VSiCSn (R3m)

This crystal was modelled from GeSiCSn (R3m; itself made from SiC by substitution) by replacing Ge by V.

rev-vdW-DF2: plane-wave DFT (VASP), gave the structure

Computing times, on virtual CPUs of a shared server
Method | k-points | One run
rev-vdW-DF2 (VASP) | 12×12×12 | 4.7 min on 16 CPUs
One run is the wall time to compute the 8-atom cell from scratch, at fixed geometry with those k-points, plus any analysis of its bands, orbitals and charges, which differs between methods.

A machine-learned potential finds that this structure, once disturbed, distorts and gains at least 271 meV per atom. The density of states is a broadened average over interpolated bands, and can be 20% or more from the value at the Fermi level itself. The formation energy's elemental references include diamond-cubic C. The spins were started parallel, and another order may lie lower.

The crystal is trigonal (R3m). Its primitive cell in POSCAR format:
VSiCSn
1.0
1.5933 2.7596 0
-1.5933 2.7596 0
0 -1.8397 14.8475
C Si V Sn
2 2 2 2
Direct
0.2409 0.2409 0.7228
0.5027 0.5027 0.508
0.9217 0.9217 0.7651
0.462 0.462 0.386
0.9787 0.9787 0.936
0.7572 0.7572 0.2715
0.1914 0.1914 0.5741
0.6956 0.6956 0.0867

Property | rev-vdW-DF2
Formation energy (eV/atom) | 0.627
Spin moment per atom (μB) | 0.40
Volume per atom (Å³) | 16.32
Density of states at E_F (states/eV per atom) | 0.77

It has no band gap in rev-vdW-DF2, and the states at the Fermi level are mainly V d.

In rev-vdW-DF2 it is unstable against its elements.